Relaxed structures: TiRhAs

The amount of Zr in TiRhAs was varied, by putting it in place of one Ti atom in cells of 24 and 12 atoms. In each cell the atoms and the lattice relaxed.

TiRhAs (Pnma), relaxed in HSE06:
{"group": "Pnma", "cell": {"a": 6.338, "b": 3.788, "c": 7.343}, "sites": [["As", "4c", 0.2488, 0.25, 0.1213], ["Rh", "4c", 0.1427, 0.25, 0.4351], ["Ti", "4c", 0.0307, 0.25, 0.8182]]}

Zr substituting for Ti in TiRhAs (Pnma), 12.5% Zr, relaxed in r2SCAN:
24
Lattice="-6.4032 3.8271 -0.0055 6.4032 3.8271 0.0055 -0.0065 -3.8271 -7.4173" pbc="T T T"
Rh -2.308 0.957 -6.964
Rh 4.11 0.957 -6.922
As -4.814 0.957 -6.492
As 1.586 0.957 -6.538
Ti -0.196 -0.973 -6.058
Ti -0.196 2.887 -6.058
Ti -3.411 2.879 -5.075
Ti 2.993 2.861 -5.069
As -1.585 0.957 -4.675
As 4.789 0.957 -4.596
Rh 0.901 0.957 -4.217
Rh 0.912 4.784 -4.167
Rh -0.915 -0.958 -3.233
Rh -0.915 2.872 -3.233
As 1.569 2.829 -2.808
As -4.834 2.912 -2.813
Zr -3 0.957 -2.358
Ti 3.392 0.957 -2.356
Ti 0.195 4.784 -1.356
Ti 0.215 0.957 -1.322
As -1.566 2.885 -0.881
As 4.837 2.856 -0.875
Rh -4.121 2.889 -0.473
Rh 2.282 2.852 -0.468

Zr substituting for Ti in TiRhAs (Pnma), 12.5% Zr, relaxed in PBEsol:
24
Lattice="-6.3371 3.8142 -0.0061 6.3371 3.8142 0.0061 -0.0071 -3.8142 -7.3768" pbc="T T T"
Rh -2.279 0.954 -6.933
Rh 4.071 0.954 -6.892
As -4.763 0.954 -6.456
As 1.571 0.954 -6.497
Ti -0.195 -0.968 -6.025
Ti -0.195 2.875 -6.025
Ti -3.375 2.867 -5.046
Ti 2.962 2.854 -5.04
As -1.567 0.954 -4.65
As 4.74 0.954 -4.574
Rh 0.895 0.954 -4.182
Rh 0.902 4.768 -4.138
Rh -0.909 -0.954 -3.227
Rh -0.909 2.862 -3.227
As 1.552 2.821 -2.788
As -4.785 2.9 -2.794
Zr -2.97 0.954 -2.345
Ti 3.358 0.954 -2.341
Ti 0.211 0.954 -1.319
Ti 0.191 4.768 -1.349
As 4.785 2.848 -0.874
As -1.552 2.874 -0.88
Rh 2.259 2.843 -0.456
Rh -4.079 2.878 -0.462

Zr substituting for Ti in TiRhAs (Pnma), 12.5% Zr, relaxed in HSE06:
24
Lattice="-6.3776 3.8051 -0.0044 6.3776 3.8051 0.0044 -0.0053 -3.8051 -7.3682" pbc="T T T"
Rh -2.297 0.951 -6.912
Rh 4.095 0.951 -6.875
As -4.793 0.951 -6.452
As 1.583 0.951 -6.496
Ti -0.189 -0.965 -6.02
Ti -0.189 2.868 -6.02
Ti 2.988 2.844 -5.035
Ti -3.39 2.863 -5.04
As -1.577 0.951 -4.638
As 4.772 0.951 -4.564
Rh 0.899 0.951 -4.191
Rh 0.907 4.756 -4.148
Rh -0.908 -0.954 -3.206
Rh -0.908 2.856 -3.206
As 1.563 2.814 -2.794
As -4.815 2.894 -2.798
Zr -2.995 0.951 -2.343
Ti 3.374 0.951 -2.343
Ti 0.208 0.951 -1.313
Ti 0.192 4.756 -1.344
As 4.817 2.839 -0.868
As -1.561 2.868 -0.872
Rh 2.271 2.835 -0.468
Rh -4.107 2.873 -0.472

Zr substituting for Ti in TiRhAs (Pnma), 25% Zr, relaxed in r2SCAN:
12
Lattice="0 -3.8394 0 -6.4454 0 -0.0093 -0.0109 0 -7.443" pbc="T T T"
Rh -2.327 -2.88 -6.975
As -4.851 -2.88 -6.54
Ti -0.19 -0.96 -6.073
Ti -3.435 -0.96 -5.105
As -1.595 -2.88 -4.683
Rh -5.538 -2.88 -4.22
Rh -0.924 -0.96 -3.247
As -4.904 -0.96 -2.828
Zr -3.026 -2.88 -2.37
Ti -6.238 -2.88 -1.343
As -1.554 -0.96 -0.864
Rh -4.157 -0.96 -0.466

Zr substituting for Ti in TiRhAs (Pnma), 25% Zr, relaxed in PBEsol:
12
Lattice="0 -3.825 0 -6.379 0 -0.0104 -0.0122 0 -7.4018" pbc="T T T"
Rh -2.298 -2.869 -6.943
As -4.799 -2.869 -6.502
Ti -0.19 -0.956 -6.042
Ti -3.401 -0.956 -5.073
As -1.578 -2.869 -4.658
Rh -5.481 -2.869 -4.188
Rh -0.918 -0.956 -3.242
As -4.856 -0.956 -2.807
Zr -2.997 -2.869 -2.358
Ti -6.177 -2.869 -1.338
As -1.543 -0.956 -0.866
Rh -4.111 -0.956 -0.455

Zr substituting for Ti in TiRhAs (Pnma), 25% Zr, relaxed in HSE06:
12
Lattice="0 -3.8179 0 -6.4197 0 -0.0079 -0.0094 0 -7.3939" pbc="T T T"
Rh -2.315 -2.863 -6.927
As -4.829 -2.863 -6.498
Ti -0.183 -0.954 -6.035
Ti -3.413 -0.954 -5.072
As -1.587 -2.863 -4.647
Rh -5.515 -2.863 -4.196
Rh -0.915 -0.954 -3.219
As -4.885 -0.954 -2.813
Zr -3.022 -2.863 -2.355
Ti -6.217 -2.863 -1.331
As -1.549 -0.954 -0.857
Rh -4.145 -0.954 -0.463
